Crystal record: Co3Pt2Cu3 (P-4m2)

The starting structure is that of PtNi3 (Pm-3m), with Ni replaced by equal parts of Co and Cu in one ordered arrangement.

We optimised the atoms and lattice with plane-wave PBEsol in VASP, keeping the symmetry. We then ran r2SCAN (VASP) on the result. For comparison we relaxed it with the machine-learned potential MACE-MPA-0.

Computing times, on virtual CPUs of a shared server
Method | k-points | One run
PBEsol (VASP) | 11×11×5 | 2.1 min on 6 CPUs
r2SCAN (VASP) | 11×11×5 | 14 min on 8 CPUs
MACE-MPA-0 | n/a | under 1 s on 1 CPU
One run is the wall time to compute the 8-atom cell from scratch, at fixed geometry with those k-points, plus any analysis of its bands, orbitals and charges, which differs between methods.

Bulk Co3Pt2Cu3 was computed with parallel spins. At its relaxed geometry under PBEsol, one antiparallel start ends about 35 meV per magnetic atom higher, and no other order was tried.

The crystal is tetragonal (P-4m2). Its primitive cell in JSON:
{"lattice_angstrom": [[3.6429, 0.0, 0.0], [0.0, 3.6429, 0.0], [0.0, 0.0, 7.269]], "species": ["Co", "Co", "Co", "Cu", "Cu", "Cu", "Pt", "Pt"], "fractional": [[0.5, 0.0, 0.2438], [0.5, 0.5, 0.0], [0.0, 0.5, 0.7562], [0.0, 0.5, 0.2489], [0.5, 0.0, 0.7511], [0.5, 0.5, 0.5], [0.0, 0.0, 0.0], [0.0, 0.0, 0.5]]}

Formation energy (eV/atom): PBEsol gives −0.001, MACE-MPA-0 gives −0.021
Spin moment per atom (μB): PBEsol gives 0.75, r2SCAN gives 0.86
Volume per atom (Å³): PBEsol gives 12.06, MACE-MPA-0 gives 12.65
Bulk modulus (GPa): MACE-MPA-0 gives 173

It has no band gap in PBEsol, and the states at the Fermi level are mainly Co d.

At 0 K, MACE-MPA-0 finds no imaginary vibration in a supercell of 32 atoms.